Relaxed structures: Co3Cu4

Films of Co3Cu4 with (100) faces were cut to different thicknesses. Each has the bulk's composition, and bare surfaces. Indices refer to the conventional cell of the ordered crystal (I4mm). On the cubic axes of the simpler crystal in which Co and Cu aren't told apart, (100) is of the type {110}. The in-plane lattice was held at the bulk's, and all atoms relaxed.

Co3Cu4 (I4mm), spin-polarized, relaxed in PBEsol:
{"group": "I4mm", "cell": {"a": 2.476, "c": 24.981}, "sites": [["Co", "2a", 0, 0, 0.2871], ["Co", "2a", 0, 0, 0.4318], ["Co", "2a", 0, 0, 0.9963], ["Cu", "2a", 0, 0, 0.1419], ["Cu", "2a", 0, 0, 0.5689], ["Cu", "2a", 0, 0, 0.7151], ["Cu", "2a", 0, 0, 0.859]]}

The (100) surface of Co3Cu4 (I4mm), 3.7 Å film, spin-polarized, relaxed in r2SCAN:
21
Lattice="25.4496 0 0 0 2.4889 0 0 0 15.476" pbc="T T F"
Cu 9.087 1.244 6.02
Cu 6.05 1.244 6.533
Cu 2.271 1.244 6.567
Co 11.967 1.244 6.606
Cu 15.89 1.244 6.582
Co 19.847 1.244 6.711
Co 23.956 1.244 6.67
Co 0.355 0 7.738
Cu 4.171 0 7.738
Co 7.845 0 7.738
Co 10.301 0 7.738
Cu 13.952 0 7.738
Cu 17.817 0 7.738
Cu 21.919 0 7.738
Co 19.847 1.244 8.765
Co 23.956 1.244 8.806
Cu 2.271 1.244 8.909
Cu 6.05 1.244 8.943
Co 11.967 1.244 8.87
Cu 15.89 1.244 8.894
Cu 9.087 1.244 9.456

The (100) surface of Co3Cu4 (I4mm), 3.7 Å film, spin-polarized, relaxed in PBEsol:
21
Lattice="24.9806 0 0 0 2.476 0 0 0 15.476" pbc="T T F"
Cu 8.894 1.238 6.04
Cu 5.906 1.238 6.535
Cu 2.143 1.238 6.566
Co 11.769 1.238 6.622
Cu 15.63 1.238 6.58
Co 19.552 1.238 6.705
Co 23.546 1.238 6.653
Co 0.278 0 7.738
Cu 4.034 0 7.738
Co 7.668 0 7.738
Co 10.109 0 7.738
Cu 13.709 0 7.738
Cu 17.553 0 7.738
Cu 21.574 0 7.738
Co 19.552 1.238 8.771
Co 23.546 1.238 8.823
Cu 2.143 1.238 8.91
Cu 5.906 1.238 8.941
Co 11.769 1.238 8.854
Cu 15.63 1.238 8.896
Cu 8.894 1.238 9.436

The (100) surface of Co3Cu4 (I4mm), 5.0 Å film, spin-polarized, relaxed in r2SCAN (doubtful: the cells may differ in a second way, such as a distortion that only some of them made, so their differences needn't come from the stated change):
28
Lattice="25.4496 0 0 0 2.4889 0 0 0 16.714" pbc="T T F"
Co 19.766 1.244 6.111
Cu 21.927 0 6.343
Co 24.126 1.244 6.262
Cu 9.029 1.244 6.701
Co 11.568 1.244 6.814
Cu 6.494 1.244 6.852
Cu 13.781 0 6.955
Cu 4.348 0 7.243
Cu 15.96 1.244 7.277
Cu 2.143 1.244 7.524
Cu 18.176 0 7.565
Co 25.381 0 7.835
Co 20.573 1.244 8.182
Co 23.049 1.244 8.276
Co 10.324 0 8.438
Co 7.848 0 8.532
Co 12.656 1.244 8.879
Cu 5.451 1.244 9.149
Cu 14.868 0 9.189
Cu 3.236 0 9.437
Cu 17.073 1.244 9.471
Cu 1.056 1.244 9.759
Cu 19.219 0 9.862
Co 24.293 0 9.9
Cu 21.754 0 10.013
Cu 9.202 1.244 10.371
Co 11.401 0 10.452
Co 7.041 0 10.603

The (100) surface of Co3Cu4 (I4mm), 5.0 Å film, spin-polarized, relaxed in PBEsol (doubtful: the cells may differ in a second way, such as a distortion that only some of them made, so their differences needn't come from the stated change):
28
Lattice="24.9806 0 0 0 2.476 0 0 0 16.714" pbc="T T F"
Co 19.44 1.238 6.159
Co 23.717 1.238 6.332
Cu 21.562 0 6.398
Cu 8.853 1.238 6.701
Cu 6.355 1.238 6.848
Co 11.361 1.238 6.766
Cu 13.511 0 6.884
Cu 4.239 0 7.247
Cu 15.657 1.238 7.251
Cu 17.842 0 7.563
Cu 2.066 1.238 7.556
Co 24.904 0 7.917
Co 20.176 1.238 8.195
Co 22.651 1.238 8.324
Co 10.161 0 8.39
Co 7.686 0 8.519
Co 12.413 1.238 8.797
Cu 14.557 0 9.158
Cu 5.352 1.238 9.151
Cu 3.167 0 9.463
Cu 16.729 1.238 9.467
Cu 1.021 1.238 9.83
Cu 18.846 0 9.866
Co 23.852 0 9.948
Cu 21.343 0 10.013
Cu 9.072 1.238 10.316
Co 11.227 0 10.382
Co 6.95 0 10.555

The (100) surface of Co3Cu4 (I4mm), 6.2 Å film, spin-polarized, relaxed in r2SCAN:
35
Lattice="25.4496 0 0 0 2.4889 0 0 0 17.952" pbc="T T F"
Cu 1.792 1.244 6.515
Cu 5.537 1.244 6.531
Cu 9.043 1.244 6.534
Cu 16.304 1.244 6.548
Co 12.548 1.244 6.657
Co 19.999 1.244 6.702
Co 23.85 1.244 6.67
Cu 3.659 0 7.592
Co 10.854 0 7.727
Cu 14.48 0 7.664
Cu 18.106 0 7.694
Cu 21.898 0 7.681
Co 0.077 0 7.771
Co 7.274 0 7.777
Cu 1.969 1.244 8.976
Cu 5.375 1.244 8.976
Cu 9.079 1.244 8.976
Co 12.65 1.244 8.976
Cu 16.279 1.244 8.976
Co 19.988 1.244 8.976
Co 23.738 1.244 8.976
Co 0.077 0 10.181
Co 7.274 0 10.175
Co 10.854 0 10.225
Cu 14.48 0 10.288
Cu 18.106 0 10.258
Cu 21.898 0 10.271
Cu 3.659 0 10.36
Co 19.999 1.244 11.25
Co 12.548 1.244 11.294
Co 23.85 1.244 11.282
Cu 1.792 1.244 11.437
Cu 5.537 1.244 11.421
Cu 9.043 1.244 11.418
Cu 16.304 1.244 11.404

The (100) surface of Co3Cu4 (I4mm), 6.2 Å film, spin-polarized, relaxed in PBEsol:
35
Lattice="24.9806 0 0 0 2.476 0 0 0 17.952" pbc="T T F"
Cu 1.753 1.238 6.515
Cu 5.458 1.238 6.516
Cu 8.898 1.238 6.527
Co 12.288 1.238 6.629
Cu 15.968 1.238 6.558
Co 19.649 1.238 6.739
Co 23.42 1.238 6.652
Cu 3.607 0 7.6
Co 10.666 0 7.736
Cu 14.149 0 7.672
Cu 17.773 0 7.7
Cu 21.536 0 7.682
Co 0.061 0 7.768
Co 7.152 0 7.754
Cu 1.912 1.238 8.976
Cu 5.321 1.238 8.976
Cu 8.905 1.238 8.976
Co 12.34 1.238 8.976
Cu 15.948 1.238 8.976
Co 19.649 1.238 8.976
Co 23.349 1.238 8.976
Co 0.061 0 10.184
Co 7.152 0 10.198
Co 10.666 0 10.216
Cu 14.149 0 10.28
Cu 17.773 0 10.252
Cu 21.536 0 10.27
Cu 3.607 0 10.352
Co 19.649 1.238 11.213
Co 12.288 1.238 11.323
Co 23.42 1.238 11.3
Cu 1.753 1.238 11.437
Cu 5.458 1.238 11.436
Cu 8.898 1.238 11.425
Cu 15.968 1.238 11.394
